Relaxed structures: ZrGeO4

In ZrGeO4, one Zr atom in 8 was replaced by V or Bi. All runs used one cell of 48 atoms, in which the atoms and the lattice relaxed.

ZrGeO4 (I41/a), relaxed in r2SCAN+D3(BJ):
{"group": "I4_1/a", "origin": 2, "cell": {"a": 4.863, "c": 10.556}, "sites": [["Ge", "4b", 0, 0.25, 0.625], ["O", "16f", 0.1721, 0.0164, 0.2931], ["Zr", "4a", 0, 0.25, 0.125]]}

ZrGeO4 (I41/a), relaxed in PBE0:
{"group": "I4_1/a", "origin": 2, "cell": {"a": 4.862, "c": 10.555}, "sites": [["Ge", "4b", 0, 0.25, 0.625], ["O", "16f", 0.172, 0.0168, 0.2933], ["Zr", "4a", 0, 0.25, 0.125]]}

V substituting for Zr in ZrGeO4 (I41/a), 1 in 8, spin-polarized, relaxed in r2SCAN:
{"group": "I-4", "cell": {"a": 6.863, "c": 21.008}, "sites": [["Ge", "4e", 0, 0, 0.2499], ["Ge", "4f", 0, 0.5, 0.0008], ["Ge", "8g", 0.2468, 0.2482, 0.3774], ["O", "8g", 0.0291, 0.792, 0.0827], ["O", "8g", 0.0293, 0.8062, 0.581], ["O", "8g", 0.0303, 0.2974, 0.3349], ["O", "8g", 0.034, 0.298, 0.8354], ["O", "8g", 0.0431, 0.7186, 0.9584], ["O", "8g", 0.0469, 0.2194, 0.7084], ["O", "8g", 0.0475, 0.7277, 0.461], ["O", "8g", 0.0488, 0.2189, 0.2089], ["V", "2b", 0, 0, 0.5], ["Zr", "2a", 0, 0, 0], ["Zr", "2c", 0, 0.5, 0.25], ["Zr", "2d", 0, 0.5, 0.75], ["Zr", "8g", 0.2477, 0.2497, 0.6239]]}

V substituting for Zr in ZrGeO4 (I41/a), 1 in 8, spin-polarized, relaxed in PBEsol:
{"group": "I-4", "cell": {"a": 6.855, "c": 20.894}, "sites": [["Ge", "4e", 0, 0, 0.2499], ["Ge", "4f", 0, 0.5, 0.0011], ["Ge", "8g", 0.2465, 0.2477, 0.3775], ["O", "8g", 0.0273, 0.8061, 0.5802], ["O", "8g", 0.0278, 0.7905, 0.082], ["O", "8g", 0.0289, 0.2966, 0.3342], ["O", "8g", 0.0329, 0.297, 0.8347], ["O", "8g", 0.0415, 0.7198, 0.9577], ["O", "8g", 0.0459, 0.2208, 0.7078], ["O", "8g", 0.0469, 0.7295, 0.4603], ["O", "8g", 0.0482, 0.2203, 0.2083], ["V", "2b", 0, 0, 0.5], ["Zr", "2a", 0, 0, 0], ["Zr", "2c", 0, 0.5, 0.25], ["Zr", "2d", 0, 0.5, 0.75], ["Zr", "8g", 0.2478, 0.25, 0.624]]}

V substituting for Zr in ZrGeO4 (I41/a), 1 in 8, spin-polarized, relaxed in r2SCAN+D3(BJ):
{"group": "I-4", "cell": {"a": 6.849, "c": 20.932}, "sites": [["Ge", "4e", 0, 0, 0.2499], ["Ge", "4f", 0, 0.5, 0.0008], ["Ge", "8g", 0.2468, 0.248, 0.3774], ["O", "8g", 0.0292, 0.7917, 0.0825], ["O", "8g", 0.0292, 0.8064, 0.5808], ["O", "8g", 0.0304, 0.2972, 0.3347], ["O", "8g", 0.0341, 0.2979, 0.8352], ["O", "8g", 0.0428, 0.7185, 0.9582], ["O", "8g", 0.0467, 0.2194, 0.7083], ["O", "8g", 0.0474, 0.7277, 0.4608], ["O", "8g", 0.0487, 0.2189, 0.2088], ["V", "2b", 0, 0, 0.5], ["Zr", "2a", 0, 0, 0], ["Zr", "2c", 0, 0.5, 0.25], ["Zr", "2d", 0, 0.5, 0.75], ["Zr", "8g", 0.2478, 0.2497, 0.6239]]}

V substituting for Zr in ZrGeO4 (I41/a), 1 in 8, spin-polarized, relaxed in PBE0:
{"group": "I-4", "cell": {"a": 6.846, "c": 20.926}, "sites": [["Ge", "4e", 0, 0, 0.2499], ["Ge", "4f", 0, 0.5, 0.0007], ["Ge", "8g", 0.2469, 0.248, 0.3774], ["O", "8g", 0.029, 0.7919, 0.0826], ["O", "8g", 0.0291, 0.8069, 0.5808], ["O", "8g", 0.0302, 0.2975, 0.3348], ["O", "8g", 0.0338, 0.2982, 0.8353], ["O", "8g", 0.0431, 0.7187, 0.9583], ["O", "8g", 0.047, 0.2195, 0.7084], ["O", "8g", 0.0473, 0.7282, 0.4611], ["O", "8g", 0.0489, 0.2191, 0.2089], ["V", "2b", 0, 0, 0.5], ["Zr", "2a", 0, 0, 0], ["Zr", "2c", 0, 0.5, 0.25], ["Zr", "2d", 0, 0.5, 0.75], ["Zr", "8g", 0.2477, 0.2496, 0.6239]]}

V substituting for Zr in ZrGeO4 (I41/a), 1 in 8, spin-polarized, relaxed in HSE06:
{"group": "I-4", "cell": {"a": 6.846, "c": 20.926}, "sites": [["Ge", "4e", 0, 0, 0.2499], ["Ge", "4f", 0, 0.5, 0.0007], ["Ge", "8g", 0.2469, 0.248, 0.3774], ["O", "8g", 0.029, 0.7918, 0.0825], ["O", "8g", 0.029, 0.8068, 0.5808], ["O", "8g", 0.0302, 0.2974, 0.3348], ["O", "8g", 0.0338, 0.2981, 0.8353], ["O", "8g", 0.0431, 0.7188, 0.9583], ["O", "8g", 0.0469, 0.2196, 0.7084], ["O", "8g", 0.0473, 0.7283, 0.4611], ["O", "8g", 0.0489, 0.2192, 0.2089], ["V", "2b", 0, 0, 0.5], ["Zr", "2a", 0, 0, 0], ["Zr", "2c", 0, 0.5, 0.25], ["Zr", "2d", 0, 0.5, 0.75], ["Zr", "8g", 0.2477, 0.2496, 0.6239]]}

Bi substituting for Zr in ZrGeO4 (I41/a), 1 in 8, relaxed in r2SCAN:
{"group": "I-4", "cell": {"a": 6.913, "c": 21.374}, "sites": [["Bi", "2b", 0, 0, 0.5], ["Ge", "4e", 0, 0, 0.2501], ["Ge", "4f", 0, 0.5, 0.5008], ["Ge", "8g", 0.2474, 0.7507, 0.1266], ["O", "8g", 0.0297, 0.2962, 0.8333], ["O", "8g", 0.0306, 0.2972, 0.3333], ["O", "8g", 0.031, 0.7875, 0.5872], ["O", "8g", 0.0311, 0.802, 0.0856], ["O", "8g", 0.0463, 0.2193, 0.2095], ["O", "8g", 0.0472, 0.7093, 0.4556], ["O", "8g", 0.0478, 0.2193, 0.71], ["O", "8g", 0.0509, 0.7201, 0.9602], ["Zr", "2a", 0, 0, 0], ["Zr", "2c", 0, 0.5, 0.25], ["Zr", "2d", 0, 0.5, 0.75], ["Zr", "8g", 0.2483, 0.2486, 0.1262]]}

Bi substituting for Zr in ZrGeO4 (I41/a), 1 in 8, relaxed in PBEsol:
{"group": "I-4", "cell": {"a": 6.908, "c": 21.26}, "sites": [["Bi", "2b", 0, 0, 0.5], ["Ge", "4e", 0, 0, 0.2501], ["Ge", "4f", 0, 0.5, 0.5012], ["Ge", "8g", 0.2469, 0.7505, 0.1267], ["O", "8g", 0.0285, 0.2954, 0.8327], ["O", "8g", 0.0289, 0.2963, 0.3326], ["O", "8g", 0.0295, 0.8019, 0.0851], ["O", "8g", 0.0298, 0.7851, 0.5866], ["O", "8g", 0.0452, 0.2207, 0.2089], ["O", "8g", 0.0458, 0.7096, 0.4547], ["O", "8g", 0.0471, 0.2207, 0.7093], ["O", "8g", 0.051, 0.7219, 0.9596], ["Zr", "2a", 0, 0, 0], ["Zr", "2c", 0, 0.5, 0.25], ["Zr", "2d", 0, 0.5, 0.75], ["Zr", "8g", 0.2482, 0.2483, 0.1263]]}

Bi substituting for Zr in ZrGeO4 (I41/a), 1 in 8, relaxed in r2SCAN+D3(BJ):
{"group": "I-4", "cell": {"a": 6.899, "c": 21.293}, "sites": [["Bi", "2b", 0, 0, 0.5], ["Ge", "4e", 0, 0, 0.2501], ["Ge", "4f", 0, 0.5, 0.5009], ["Ge", "8g", 0.2473, 0.7507, 0.1266], ["O", "8g", 0.0298, 0.2962, 0.8332], ["O", "8g", 0.0306, 0.2971, 0.3331], ["O", "8g", 0.031, 0.7874, 0.5869], ["O", "8g", 0.0311, 0.8019, 0.0854], ["O", "8g", 0.0461, 0.2192, 0.2093], ["O", "8g", 0.047, 0.7093, 0.4555], ["O", "8g", 0.0477, 0.2193, 0.7098], ["O", "8g", 0.0509, 0.7201, 0.96], ["Zr", "2a", 0, 0, 0], ["Zr", "2c", 0, 0.5, 0.25], ["Zr", "2d", 0, 0.5, 0.75], ["Zr", "8g", 0.2483, 0.2486, 0.1262]]}
